Relaxed structures: Zn3V2O8

In Zn3V2O8, one Zn atom in 6 (site 2 of 2) was replaced by Ag, Au or Hg. All runs used one cell of 26 atoms, in which the atoms and the lattice relaxed.

Zn3V2O8 (Cmce), relaxed in HSE06:
{"group": "Cmce", "cell": {"a": 6.102, "b": 11.549, "c": 8.255}, "sites": [["O", "8f", 0, 0.0011, 0.245], ["O", "8f", 0, 0.2492, 0.2748], ["O", "16g", 0.224, 0.1178, 0.4972], ["V", "8f", 0, 0.1217, 0.3796], ["Zn", "4a", 0, 0, 0], ["Zn", "8e", 0.25, 0.137, 0.75]]}

Zn3V2O8 (Cmce), relaxed in r2SCAN+D3(BJ)-ATM:
{"group": "Cmce", "cell": {"a": 6.031, "b": 11.511, "c": 8.226}, "sites": [["O", "8f", 0, 0.0002, 0.2457], ["O", "8f", 0, 0.2496, 0.2711], ["O", "16g", 0.2294, 0.1186, 0.4987], ["V", "8f", 0, 0.1223, 0.3798], ["Zn", "4a", 0, 0, 0], ["Zn", "8e", 0.25, 0.1361, 0.75]]}

Zn3V2O8 (Cmce), relaxed in HSE12:
{"group": "Cmce", "cell": {"a": 6.084, "b": 11.517, "c": 8.241}, "sites": [["O", "8f", 0, 0.0012, 0.245], ["O", "8f", 0, 0.2492, 0.2752], ["O", "16g", 0.2237, 0.1178, 0.4973], ["V", "8f", 0, 0.1217, 0.3796], ["Zn", "4a", 0, 0, 0], ["Zn", "8e", 0.25, 0.1368, 0.75]]}

Ag substituting for Zn (site 2 of 2) in Zn3V2O8 (Cmce), 1 in 6, spin-polarized, relaxed in HSE06:
26
Lattice="-6.1121 0 0.0539 -3.056 5.7938 0.0269 0.0729 0 -8.4467" pbc="T T T"
O -1.652 1.337 -8.423
O -4.698 4.403 -8.347
O -7.417 4.477 -8.347
V -6.059 4.412 -7.381
O -6.109 2.952 -6.49
O 0.036 0.001 -6.407
Ag -4.529 1.554 -6.295
Zn -1.473 1.578 -6.322
O -2.983 0.001 -6.236
O -2.95 2.952 -6.099
V -2.999 4.412 -5.208
Zn -2.957 0.011 -4.174
O -1.295 1.337 -4.22
O -4.361 4.403 -4.242
O -7.754 4.477 -4.188
O -4.69 1.34 -3.875
V -6.112 1.398 -3.065
O -6.137 2.903 -2.238
Zn -4.566 4.156 -2.071
O -6.031 5.751 -2.132
Zn -7.622 4.268 -2.044
O -3.101 5.751 -2.01
O -2.995 2.903 -1.904
V -3.02 1.398 -1.077
O -4.442 1.34 -0.268
Zn -0.062 0.011 -0.023

Ag substituting for Zn (site 2 of 2) in Zn3V2O8 (Cmce), 1 in 6, spin-polarized, relaxed in PBEsol:
26
Lattice="-6.0476 0 0.0465 -3.0238 5.7934 0.0233 0.0624 0 -8.4046" pbc="T T T"
O -1.618 1.338 -8.361
O -4.62 4.399 -8.34
O -7.379 4.475 -8.339
V -6.001 4.41 -7.363
O -6.059 2.95 -6.45
O -3.002 5.788 -6.351
Ag -4.489 1.553 -6.269
Zn -1.465 1.567 -6.292
O -5.976 5.788 -6.186
O -2.919 2.95 -6.088
V -2.977 4.41 -5.174
Zn -2.945 0.015 -4.154
O -1.312 1.338 -4.223
O -4.358 4.399 -4.197
O -7.646 4.475 -4.151
O -4.606 1.343 -3.889
V -6.048 1.401 -3.066
O -6.074 2.91 -2.22
Zn -4.52 4.164 -2.066
O -5.972 5.747 -2.118
Zn -7.544 4.271 -2.043
O -3.068 5.747 -2.014
O -2.967 2.91 -1.912
V -2.992 1.401 -1.066
O -4.434 1.343 -0.244
Zn -0.047 0.015 -0.025

Ag substituting for Zn (site 2 of 2) in Zn3V2O8 (Cmce), 1 in 6, spin-polarized, relaxed in r2SCAN:
26
Lattice="-6.0667 0 0.0451 -3.0334 5.8044 0.0226 0.0606 0 -8.4109" pbc="T T T"
O -1.629 1.341 -8.374
O -4.642 4.402 -8.342
O -7.4 4.484 -8.344
V -6.024 4.416 -7.369
O -6.087 2.96 -6.453
O -3.017 5.797 -6.354
Ag -4.505 1.559 -6.274
Zn -1.471 1.57 -6.297
O -5.993 5.797 -6.195
O -2.922 2.96 -6.096
V -2.986 4.416 -5.18
Zn -2.952 0.01 -4.159
O -1.314 1.341 -4.22
O -4.367 4.402 -4.206
O -7.675 4.484 -4.16
O -4.627 1.35 -3.885
V -6.068 1.407 -3.066
O -6.095 2.915 -2.221
Zn -4.535 4.17 -2.069
O -5.99 5.76 -2.122
Zn -7.568 4.28 -2.046
O -3.08 5.76 -2.016
O -2.975 2.915 -1.917
V -3.002 1.407 -1.072
O -4.442 1.35 -0.253
Zn -0.051 0.01 -0.024

Ag substituting for Zn (site 2 of 2) in Zn3V2O8 (Cmce), 1 in 6, spin-polarized, relaxed in r2SCAN+D3(BJ)-ATM:
26
Lattice="-6.0422 0 0.0425 -3.0211 5.7919 0.0213 0.0568 0 -8.3925" pbc="T T T"
O -1.617 1.341 -8.358
O -4.622 4.388 -8.328
O -7.381 4.472 -8.328
V -6.003 4.406 -7.355
O -6.066 2.958 -6.431
Ag -4.489 1.559 -6.263
Zn -1.468 1.564 -6.284
O -3.009 5.787 -6.338
O -5.969 5.787 -6.187
O -2.912 2.958 -6.094
V -2.975 4.406 -5.17
Zn -2.945 0.01 -4.151
O -1.319 1.341 -4.21
O -4.356 4.388 -4.197
O -7.64 4.472 -4.154
O -4.607 1.348 -3.881
V -6.048 1.404 -3.062
O -6.073 2.905 -2.211
Zn -4.517 4.159 -2.066
O -5.967 5.745 -2.117
Zn -7.539 4.273 -2.045
O -3.068 5.745 -2.016
O -2.962 2.905 -1.922
V -2.987 1.404 -1.071
O -4.427 1.348 -0.251
Zn -0.047 0.01 -0.024

Ag substituting for Zn (site 2 of 2) in Zn3V2O8 (Cmce), 1 in 6, spin-polarized, relaxed in HSE12:
26
Lattice="-6.0957 0 0.0529 -3.0479 5.7777 0.0264 0.0715 0 -8.4239" pbc="T T T"
O -1.65 1.334 -8.402
O -4.687 4.391 -8.325
O -7.398 4.464 -8.325
V -6.044 4.4 -7.363
O -6.091 2.945 -6.473
O 0.036 0.001 -6.386
Ag -4.518 1.55 -6.278
Zn -1.47 1.575 -6.305
O -2.977 0.001 -6.223
O -2.945 2.945 -6.084
V -2.992 4.4 -5.194
Zn -2.949 0.008 -4.164
O -1.291 1.334 -4.208
O -4.35 4.391 -4.232
O -7.734 4.464 -4.179
O -4.678 1.336 -3.865
V -6.095 1.394 -3.058
O -6.121 2.893 -2.232
Zn -4.554 4.144 -2.066
O -6.015 5.736 -2.125
Zn -7.602 4.256 -2.04
O -3.093 5.736 -2.007
O -2.987 2.893 -1.9
V -3.013 1.394 -1.074
O -4.43 1.336 -0.268
Zn -0.063 0.008 -0.022

Au substituting for Zn (site 2 of 2) in Zn3V2O8 (Cmce), 1 in 6, spin-polarized, relaxed in HSE06:
26
Lattice="-6.1043 0 0.0819 -3.0522 5.7904 0.0409 0.1128 0 -8.527" pbc="T T T"
O -1.617 1.329 -8.489
O -4.66 4.397 -8.389
O -7.375 4.487 -8.389
V -6.018 4.413 -7.426
O 0.064 0.004 -6.468
O -6.069 2.947 -6.527
Zn -1.441 1.571 -6.375
O -2.947 0.004 -6.281
Au -4.494 1.546 -6.334
O -2.919 2.947 -6.141
V -2.97 4.413 -5.241
O -1.265 1.329 -4.261
O -4.327 4.397 -4.278
Zn -2.925 0.021 -4.194
O -7.717 4.487 -4.197
O -4.662 1.335 -3.795
V -6.101 1.395 -3.037
O -6.133 2.909 -2.221
Zn -4.55 4.142 -2.07
O -5.992 5.731 -2.135
Zn -7.602 4.288 -2.029
O -3.108 5.731 -2.006
O -2.967 2.909 -1.92
V -2.999 1.395 -1.104
O -4.438 1.335 -0.346
Zn -0.07 0.021 -0.029

Au substituting for Zn (site 2 of 2) in Zn3V2O8 (Cmce), 1 in 6, spin-polarized, relaxed in PBEsol:
26
Lattice="-6.0376 0 0.0731 -3.0188 5.786 0.0365 0.0999 0 -8.4852" pbc="T T T"
O -1.593 1.331 -8.422
O -4.577 4.392 -8.385
O -7.332 4.479 -8.384
V -5.954 4.408 -7.41
O -6.006 2.937 -6.489
O 0.057 0.001 -6.438
O -2.926 0.001 -6.254
Au -4.453 1.538 -6.309
Zn -1.434 1.565 -6.346
O -2.901 2.937 -6.129
V -2.952 4.408 -5.208
O -1.276 1.331 -4.27
Zn -2.913 0.025 -4.173
O -4.329 4.392 -4.233
O -7.613 4.479 -4.161
O -4.569 1.34 -3.809
V -6.032 1.398 -3.042
O -6.068 2.913 -2.206
Zn -4.503 4.148 -2.066
O -5.933 5.723 -2.119
Zn -7.522 4.288 -2.03
O -3.074 5.723 -2.014
O -2.939 2.913 -1.927
V -2.975 1.398 -1.091
O -4.437 1.34 -0.324
Zn -0.056 0.025 -0.033

Au substituting for Zn (site 2 of 2) in Zn3V2O8 (Cmce), 1 in 6, spin-polarized, relaxed in r2SCAN:
26
Lattice="-6.0578 0 0.0706 -3.0289 5.7977 0.0353 0.0966 0 -8.4914" pbc="T T T"
O -1.607 1.333 -8.436
O -4.602 4.394 -8.389
O -7.356 4.491 -8.39
V -5.98 4.415 -7.418
O -6.041 2.95 -6.494
Zn -1.442 1.566 -6.351
O -2.982 5.795 -6.404
Au -4.471 1.547 -6.316
O -5.96 5.795 -6.227
O -2.901 2.95 -6.137
V -2.962 4.415 -5.213
O -1.277 1.333 -4.266
Zn -2.92 0.019 -4.178
O -4.34 4.394 -4.242
O -7.644 4.491 -4.171
O -4.592 1.346 -3.803
V -6.053 1.404 -3.041
O -6.091 2.919 -2.208
Zn -4.519 4.154 -2.07
O -5.951 5.736 -2.126
Zn -7.548 4.297 -2.035
O -3.087 5.736 -2.014
O -2.947 2.919 -1.932
V -2.985 1.404 -1.098
O -4.447 1.346 -0.337
Zn -0.061 0.019 -0.032

Au substituting for Zn (site 2 of 2) in Zn3V2O8 (Cmce), 1 in 6, spin-polarized, relaxed in r2SCAN+D3(BJ)-ATM:
26
Lattice="-6.0382 0 0.0691 -3.0191 5.786 0.0346 0.0945 0 -8.4706" pbc="T T T"
O -1.597 1.333 -8.416
O -4.584 4.38 -8.373
O -7.34 4.478 -8.371
V -5.962 4.404 -7.402
O -6.024 2.948 -6.47
O -2.975 5.784 -6.386
Au -4.458 1.545 -6.301
Zn -1.439 1.562 -6.336
O -5.941 5.784 -6.216
O -2.892 2.948 -6.133
V -2.953 4.404 -5.2
O -1.28 1.333 -4.256
Zn -2.913 0.019 -4.169
O -4.331 4.38 -4.23
O -7.614 4.478 -4.162
O -4.574 1.347 -3.798
V -6.035 1.402 -3.036
O -6.074 2.911 -2.196
Zn -4.505 4.144 -2.066
O -5.933 5.724 -2.118
Zn -7.524 4.29 -2.031
O -3.077 5.724 -2.013
O -2.936 2.911 -1.935
V -2.975 1.402 -1.096
O -4.436 1.347 -0.334
Zn -0.059 0.019 -0.032

Au substituting for Zn (site 2 of 2) in Zn3V2O8 (Cmce), 1 in 6, spin-polarized, relaxed in HSE12:
26
Lattice="-6.0901 0 0.0803 -3.045 5.7762 0.0401 0.1106 0 -8.5024" pbc="T T T"
O -1.617 1.325 -8.465
O -4.652 4.385 -8.367
O -7.359 4.478 -8.366
V -6.005 4.403 -7.407
O -6.058 2.943 -6.51
O 0.061 0.003 -6.446
Zn -1.44 1.568 -6.357
O -2.94 0.003 -6.267
Au -4.485 1.544 -6.317
O -2.912 2.943 -6.124
V -2.964 4.403 -5.226
O -4.317 4.385 -4.266
Zn -2.916 0.017 -4.183
O -1.262 1.325 -4.248
O -7.7 4.478 -4.187
O -4.654 1.333 -3.784
V -6.087 1.392 -3.03
O -6.121 2.9 -2.215
Zn -4.54 4.13 -2.065
O -5.978 5.718 -2.129
Zn -7.585 4.279 -2.025
O -3.101 5.718 -2.002
O -2.959 2.9 -1.916
V -2.992 1.392 -1.101
O -4.426 1.333 -0.346
Zn -0.074 0.017 -0.028

Hg substituting for Zn (site 2 of 2) in Zn3V2O8 (Cmce), 1 in 6, relaxed in HSE06:
26
Lattice="-6.2781 0 0.0426 -3.1391 5.8906 0.0213 0.058 0 -8.2513" pbc="T T T"
O -1.717 1.341 -8.238
O -4.883 4.444 -8.215
V -6.271 4.496 -7.25
O -6.4 3.048 -6.382
Zn -1.526 1.595 -6.178
Hg -4.665 1.679 -6.157
O -3.173 5.833 -6.233
O -6.157 5.833 -6.08
O -2.93 3.048 -5.931
V -3.059 4.496 -5.063
O -1.335 1.341 -4.118
O -4.447 4.444 -4.098
O -7.96 4.614 -4.071
Zn -6.104 5.788 -4.081
O -4.897 1.401 -3.857
V -6.303 1.433 -2.998
O -6.327 2.959 -2.198
O -3.07 0.001 -2.135
O -0.04 0.001 -1.969
Zn -4.694 4.142 -2.031
Zn -7.833 4.336 -2.01
O -3.062 2.959 -1.864
V -3.086 1.433 -1.063
O -4.491 1.401 -0.205
Zn -3.284 5.788 0.019
O -7.707 4.614 0.052

Hg substituting for Zn (site 2 of 2) in Zn3V2O8 (Cmce), 1 in 6, relaxed in PBEsol:
26
Lattice="-6.1714 0 0.0235 -3.0857 5.8701 0.0117 0.0317 0 -8.2693" pbc="T T T"
O -1.705 1.335 -8.251
V -6.179 4.482 -7.292
O -6.328 3.031 -6.404
O -3.145 5.822 -6.259
Zn -1.519 1.557 -6.196
Hg -4.605 1.678 -6.184
O -6.064 5.822 -6.11
O -2.881 3.031 -5.965
V -3.031 4.482 -5.077
O -1.333 1.335 -4.141
O -4.434 4.429 -4.111
O -7.813 4.587 -4.08
Zn -6.069 5.811 -4.101
O -4.739 1.378 -3.885
V -6.183 1.424 -3.033
O -6.213 2.948 -2.209
O -6.106 5.851 -2.121
Zn -4.621 4.181 -2.05
Zn -7.706 4.308 -2.038
O -3.135 5.851 -1.979
O -3.028 2.948 -1.89
V -3.058 1.424 -1.067
O -4.503 1.378 -0.214
O -4.807 4.429 0.012
O -7.599 4.587 0.004
Zn -3.172 5.811 0.001

Hg substituting for Zn (site 2 of 2) in Zn3V2O8 (Cmce), 1 in 6, relaxed in r2SCAN:
26
Lattice="-6.1945 0 0.0262 -3.0973 5.8824 0.0131 0.0355 0 -8.2694" pbc="T T T"
O -1.709 1.34 -8.252
V -6.201 4.489 -7.287
O -6.351 3.044 -6.395
O -3.152 5.832 -6.254
Zn -1.522 1.566 -6.195
Hg -4.619 1.686 -6.182
O -6.086 5.832 -6.111
O -2.888 3.044 -5.97
V -3.037 4.489 -5.077
O -1.335 1.34 -4.139
O -4.443 4.434 -4.115
O -7.843 4.596 -4.078
Zn -6.085 5.815 -4.1
O -4.766 1.384 -3.875
V -6.209 1.43 -3.026
O -6.237 2.952 -2.203
O -6.124 5.866 -2.119
Zn -4.637 4.183 -2.048
Zn -7.734 4.316 -2.035
O -3.15 5.866 -1.976
O -3.037 2.952 -1.892
V -3.065 1.43 -1.07
O -4.508 1.384 -0.22
O -4.831 4.434 0.02
O -7.625 4.596 0.009
Zn -3.189 5.815 0.004

Hg substituting for Zn (site 2 of 2) in Zn3V2O8 (Cmce), 1 in 6, relaxed in r2SCAN+D3(BJ)-ATM:
26
Lattice="-6.1698 0 0.024 -3.0849 5.868 0.012 0.0324 0 -8.2542" pbc="T T T"
O -1.701 1.34 -8.239
O -4.772 4.419 -8.234
V -6.179 4.478 -7.276
O -6.33 3.041 -6.375
Zn -1.518 1.561 -6.185
Hg -4.603 1.687 -6.173
O -3.142 5.822 -6.241
O -6.064 5.822 -6.104
O -2.876 3.041 -5.971
V -3.027 4.478 -5.07
O -1.335 1.34 -4.131
O -4.434 4.419 -4.112
O -7.809 4.58 -4.073
Zn -6.069 5.805 -4.094
O -4.738 1.381 -3.87
V -6.183 1.426 -3.023
O -6.212 2.941 -2.194
O -6.099 5.847 -2.113
Zn -4.619 4.177 -2.046
Zn -7.704 4.302 -2.034
O -3.139 5.847 -1.978
O -3.027 2.941 -1.897
V -3.055 1.426 -1.068
O -4.5 1.381 -0.221
O -7.599 4.58 0.006
Zn -3.169 5.805 0.003

Hg substituting for Zn (site 2 of 2) in Zn3V2O8 (Cmce), 1 in 6, relaxed in HSE12:
26
Lattice="-6.2604 0 0.0419 -3.1302 5.8736 0.021 0.057 0 -8.233" pbc="T T T"
O -1.714 1.336 -8.22
O -4.87 4.431 -8.196
V -6.254 4.484 -7.235
O -6.383 3.041 -6.368
Zn -1.522 1.59 -6.164
O -3.164 5.816 -6.217
Hg -4.653 1.677 -6.143
O -6.141 5.816 -6.07
O -2.922 3.041 -5.919
V -3.051 4.484 -5.052
O -1.33 1.336 -4.108
O -4.435 4.431 -4.091
O -7.938 4.601 -4.063
Zn -6.089 5.772 -4.072
O -4.883 1.396 -3.848
V -6.284 1.429 -2.993
O -6.308 2.948 -2.194
O -3.061 0.002 -2.128
O -0.041 0.002 -1.967
Zn -4.681 4.132 -2.027
Zn -7.811 4.321 -2.006
O -3.054 2.948 -1.86
V -3.078 1.429 -1.06
O -4.479 1.396 -0.205
Zn -3.274 5.772 0.019
O -7.684 4.601 0.051
